Relaxed structures: Li3RuO4

One point defect at a time was put into Li3RuO4: Li vacancy (site 1 of 3); Li vacancy (site 2 of 3); O vacancy (next to 4 Li and 2 Ru). The perfect cell has 32 atoms. Its lattice was held, and the atoms relaxed.

Li3RuO4 (P2/c), spin-polarized, relaxed in HSE06:
{"group": "P2/c", "cell": {"a": 5.099, "b": 5.842, "c": 5.071, "beta": 110.4}, "sites": [["Li", "2e", 0, 0.1067, 0.75], ["Li", "2e", 0, 0.3662, 0.25], ["Li", "2f", 0.5, 0.1209, 0.25], ["O", "4g", 0.2591, 0.1404, 0.5222], ["O", "4g", 0.2775, 0.3897, 0.9932], ["Ru", "2f", 0.5, 0.3562, 0.75]]}

Li3RuO4 (P2/c), spin-polarized, relaxed in PBEsol:
{"group": "P2/c", "cell": {"a": 5.078, "b": 5.848, "c": 5.086, "beta": 110.52}, "sites": [["Li", "2e", 0, 0.1019, 0.25], ["Li", "2e", 0, 0.364, 0.75], ["Li", "2f", 0.5, 0.121, 0.75], ["O", "4g", 0.2554, 0.136, 0.0202], ["O", "4g", 0.2779, 0.3921, 0.4934], ["Ru", "2f", 0.5, 0.3555, 0.25]]}

Li3RuO4 (P2/c), spin-polarized, relaxed in r2SCAN:
{"group": "P2/c", "cell": {"a": 5.087, "b": 5.855, "c": 5.078, "beta": 110.24}, "sites": [["Li", "2e", 0, 0.105, 0.75], ["Li", "2e", 0, 0.3652, 0.25], ["Li", "2f", 0.5, 0.121, 0.25], ["O", "4g", 0.2575, 0.1375, 0.5199], ["O", "4g", 0.2749, 0.3894, 0.9939], ["Ru", "2f", 0.5, 0.3553, 0.75]]}

A neutral Li vacancy (site 1 of 3) in Li3RuO4 (P2/c), 32-atom cell, spin-polarized, relaxed in HSE06:
31
Lattice="3.3418 0 4.7459 0 5.8422 0 -6.8567 0 4.7675" pbc="T T T"
Li -0.487 2.126 1.245
Li -0.379 5.277 1.24
O -2.106 4.918 2.249
O -2.349 2.304 2.347
O 0.544 3.563 2.353
O 0.484 0.829 2.45
Li 1.268 5.147 3.52
Ru -3.866 2.07 3.571
Ru 1.23 2.07 3.564
Li -1.318 3.596 3.568
Li -3.904 5.147 3.615
O -3.12 0.829 4.685
O 2.037 0.807 4.67
O -5.439 2.281 4.721
O -0.288 2.304 4.789
O -3.18 3.563 4.782
O 1.906 3.584 4.781
O -0.53 4.918 4.886
O -5.572 5.016 4.873
Li 0.353 0.806 5.941
Li -2.149 2.126 5.89
Ru 0.353 3.818 5.941
Li -2.258 5.277 5.895
Li -4.746 0.73 5.951
Ru -4.746 3.748 5.951
O -3.921 5.016 7.03
O -1.201 3.584 7.1
O -1.332 0.807 7.211
O -4.054 2.281 7.181
Li -3.076 0.642 8.324
Li -3.076 3.698 8.324

A neutral Li vacancy (site 1 of 3) in Li3RuO4 (P2/c), 32-atom cell, spin-polarized, relaxed in PBEsol (doubtful):
31
Lattice="3.3162 0 4.7485 0 5.8485 0 -6.8391 0 4.7945" pbc="T T T"
Li -0.516 2.123 1.238
Li -0.449 5.291 1.24
O 0.537 3.55 2.339
O -2.138 5.012 2.263
O 0.441 0.809 2.423
O -2.342 2.307 2.418
Ru 1.187 2.05 3.549
Ru -3.829 2.05 3.609
Li -1.321 3.776 3.579
Li -3.809 5.139 3.574
Li 1.167 5.139 3.583
O -3.083 0.809 4.734
O 2.033 0.78 4.656
O -5.396 2.315 4.734
O -0.3 2.307 4.739
O -3.179 3.55 4.819
O 1.882 3.53 4.774
O -0.504 5.012 4.894
O -5.58 5.059 4.89
Li -2.126 2.123 5.92
Li -2.194 5.291 5.917
Li -4.741 0.714 5.976
Li 0.337 0.697 5.953
Ru -4.741 3.782 5.976
Ru 0.337 3.769 5.953
O -1.208 3.53 7.132
O -3.902 5.059 7.062
O -1.359 0.78 7.25
O -4.085 2.315 7.218
Li -3.083 0.591 8.35
Li -3.083 3.723 8.35

A neutral Li vacancy (site 1 of 3) in Li3RuO4 (P2/c), 32-atom cell, spin-polarized, relaxed in r2SCAN:
31
Lattice="3.3372 0 4.7595 0 5.8552 0 -6.8368 0 4.7736" pbc="T T T"
Li -0.485 2.125 1.247
Li -0.393 5.291 1.243
O -2.107 4.962 2.268
O 0.473 0.815 2.444
O -2.329 2.309 2.354
O 0.528 3.573 2.36
Li 1.233 5.156 3.54
Ru -3.853 2.067 3.579
Ru 1.228 2.067 3.571
Li -1.312 3.645 3.575
Li -3.857 5.156 3.609
O -3.098 0.815 4.706
O 2.039 0.792 4.689
O -5.433 2.284 4.732
O -0.296 2.309 4.796
O -3.153 3.573 4.79
O 1.918 3.587 4.787
O -5.559 5.045 4.869
O -0.517 4.962 4.882
Li -2.14 2.125 5.903
Li -2.232 5.291 5.907
Li -4.731 0.728 5.962
Li 0.356 0.78 5.955
Ru -4.731 3.765 5.962
Ru 0.356 3.825 5.955
O -1.206 3.587 7.122
O -3.902 5.045 7.054
O -1.327 0.792 7.221
O -4.029 2.284 7.192
Li -3.062 0.618 8.342
Li -3.062 3.712 8.342

A neutral Li vacancy (site 2 of 3) in Li3RuO4 (P2/c), 32-atom cell, spin-polarized, relaxed in HSE06:
31
Lattice="3.3418 0 4.7459 0 5.8422 0 -6.8567 0 4.7675" pbc="T T T"
Li -0.383 5.192 1.176
Li -0.542 2.167 1.311
O -2.15 4.987 2.232
O -2.356 2.293 2.315
O 0.567 3.552 2.328
O 0.353 0.813 2.53
Li 1.281 5.13 3.511
Li -1.318 0.437 3.568
Ru -3.837 2.096 3.558
Ru 1.201 2.096 3.577
Li -3.917 5.13 3.625
O -2.989 0.813 4.605
O 2.034 0.829 4.663
O -5.403 2.26 4.715
O -0.28 2.293 4.82
O -3.203 3.552 4.807
O 1.906 3.599 4.776
O -5.569 5.022 4.868
O -0.486 4.987 4.903
Li -2.094 2.167 5.824
Li 0.353 0.778 5.941
Ru 0.353 3.82 5.941
Li -4.746 0.713 5.951
Ru -4.746 3.743 5.951
Li -2.253 5.192 5.959
O -3.924 5.022 7.035
O -1.201 3.599 7.105
O -1.328 0.829 7.218
O -4.09 2.26 7.187
Li -3.076 0.687 8.324
Li -3.076 3.702 8.324

A neutral Li vacancy (site 2 of 3) in Li3RuO4 (P2/c), 32-atom cell, spin-polarized, relaxed in PBEsol:
31
Lattice="3.3162 0 4.7485 0 5.8485 0 -6.8391 0 4.7945" pbc="T T T"
Li -0.432 5.247 1.189
Li -0.541 2.15 1.298
O 0.582 3.514 2.32
O -2.151 5.064 2.25
O -2.355 2.311 2.362
O 0.345 0.78 2.512
Li -1.321 0.396 3.579
Ru -3.829 2.083 3.579
Ru 1.187 2.083 3.579
Li -3.847 5.127 3.595
Li 1.205 5.127 3.562
O -2.988 0.78 4.646
O 2.048 0.809 4.666
O -5.384 2.299 4.744
O -0.288 2.311 4.795
O -3.224 3.514 4.838
O 1.883 3.575 4.774
O -5.582 5.066 4.892
O -0.491 5.064 4.907
Li -2.102 2.15 5.859
Li -4.741 0.733 5.976
Li 0.337 0.731 5.953
Ru -4.741 3.782 5.976
Ru 0.337 3.812 5.953
Li -2.21 5.247 5.968
O -1.209 3.575 7.132
O -3.9 5.066 7.059
O -1.374 0.809 7.239
O -4.097 2.299 7.208
Li -3.083 0.64 8.35
Li -3.083 3.715 8.35

A neutral Li vacancy (site 2 of 3) in Li3RuO4 (P2/c), 32-atom cell, spin-polarized, relaxed in r2SCAN:
31
Lattice="3.3372 0 4.7595 0 5.8552 0 -6.8368 0 4.7736" pbc="T T T"
Li -0.405 5.219 1.186
Li -0.523 2.163 1.289
O -2.153 5.031 2.248
O -2.333 2.294 2.328
O 0.558 3.557 2.335
O 0.356 0.799 2.514
Li 1.246 5.137 3.54
Li -1.312 0.438 3.575
Ru -3.827 2.094 3.571
Ru 1.202 2.094 3.579
Li -3.871 5.137 3.61
O -2.981 0.799 4.636
O 2.04 0.815 4.681
O -5.402 2.273 4.729
O -0.292 2.294 4.821
O -3.182 3.557 4.815
O 1.92 3.6 4.783
O -0.472 5.031 4.902
O -5.56 5.057 4.866
Li -2.102 2.163 5.861
Li -4.731 0.722 5.962
Li 0.356 0.755 5.955
Ru -4.731 3.773 5.962
Ru 0.356 3.819 5.955
Li -2.22 5.219 5.964
O -1.207 3.6 7.127
O -3.901 5.057 7.057
O -1.327 0.815 7.229
O -4.059 2.273 7.194
Li -3.062 0.66 8.342
Li -3.062 3.714 8.342

A neutral O vacancy (next to 4 Li and 2 Ru) in Li3RuO4 (P2/c), 32-atom cell, spin-polarized, relaxed in HSE06:
31
Lattice="3.3418 0 4.7459 0 5.8422 0 -6.8567 0 4.7675" pbc="T T T"
Li -0.425 5.176 1.169
Li -0.614 2.133 1.326
O 0.571 3.494 2.246
O -2.162 5.055 2.275
O -2.251 2.331 2.359
O 0.441 0.805 2.454
Ru 1.241 2.091 3.542
Li 1.244 5.121 3.542
Li -1.306 0.623 3.596
Li -1.358 3.711 3.597
Li -3.887 5.194 3.56
Ru -3.91 2.144 3.678
O 2.131 0.859 4.62
O -3.106 0.858 4.734
O -0.311 2.273 4.708
O 1.904 3.593 4.741
O -3.105 3.608 4.794
O -5.572 4.943 4.809
O -0.479 5.042 4.867
Ru -4.699 3.695 5.866
Li -4.685 0.593 6.045
Li 0.354 0.734 5.968
Li -2.186 2.127 6.017
Ru 0.361 3.765 5.958
Li -2.185 5.218 5.965
O -3.916 5.019 7.029
O -4.051 2.266 7.123
O -1.219 3.592 7.132
O -1.43 0.87 7.343
Li -3.126 0.473 8.239
Li -3.077 3.776 8.181

A neutral O vacancy (next to 4 Li and 2 Ru) in Li3RuO4 (P2/c), 32-atom cell, spin-polarized, relaxed in PBEsol:
31
Lattice="3.3162 0 4.7485 0 5.8485 0 -6.8391 0 4.7945" pbc="T T T"
Li -0.433 5.215 1.163
Li -0.614 2.121 1.307
O 0.594 3.467 2.219
O -2.133 5.086 2.304
O 0.401 0.779 2.448
O -2.293 2.343 2.409
Ru 1.227 2.09 3.532
Li 1.246 5.117 3.53
Li -1.31 0.617 3.611
Li -1.364 3.739 3.633
Li -3.853 5.22 3.588
Ru -3.917 2.185 3.759
O 2.119 0.827 4.626
O -0.312 2.306 4.726
O -3.084 0.867 4.789
O -3.034 3.639 4.817
O 1.868 3.573 4.754
O -5.578 4.953 4.798
O -0.495 5.085 4.887
Ru -4.7 3.645 5.813
Li -4.722 0.565 6.05
Li 0.348 0.741 5.981
Li -2.16 2.14 6.042
Ru 0.341 3.78 5.985
Li -2.215 5.23 5.974
O -3.923 4.994 7.025
O -4.079 2.257 7.115
O -1.222 3.604 7.186
O -1.434 0.896 7.403
Li -3.085 3.752 8.183
Li -3.133 0.448 8.275

A neutral O vacancy (next to 4 Li and 2 Ru) in Li3RuO4 (P2/c), 32-atom cell, spin-polarized, relaxed in r2SCAN:
31
Lattice="3.3372 0 4.7595 0 5.8552 0 -6.8368 0 4.7736" pbc="T T T"
Li -0.425 5.208 1.17
Li -0.607 2.133 1.321
O 0.56 3.504 2.259
O -2.147 5.08 2.293
O 0.428 0.792 2.449
O -2.247 2.33 2.376
Li 1.243 5.127 3.548
Li -1.306 0.622 3.601
Ru 1.238 2.088 3.552
Li -1.344 3.728 3.606
Li -3.865 5.208 3.569
Ru -3.902 2.154 3.695
O 2.131 0.84 4.643
O -0.322 2.278 4.727
O -3.084 0.853 4.752
O -3.067 3.626 4.798
O 1.919 3.595 4.756
O -5.561 4.972 4.803
O -0.471 5.069 4.87
Ru -4.691 3.693 5.858
Li -4.682 0.588 6.047
Li 0.351 0.735 5.987
Li -2.164 2.137 6.019
Ru 0.365 3.779 5.978
Li -2.182 5.23 5.973
O -3.902 5.031 7.043
O -4.031 2.262 7.131
O -1.223 3.608 7.156
O -1.411 0.868 7.348
Li -3.076 3.78 8.205
Li -3.108 0.47 8.256
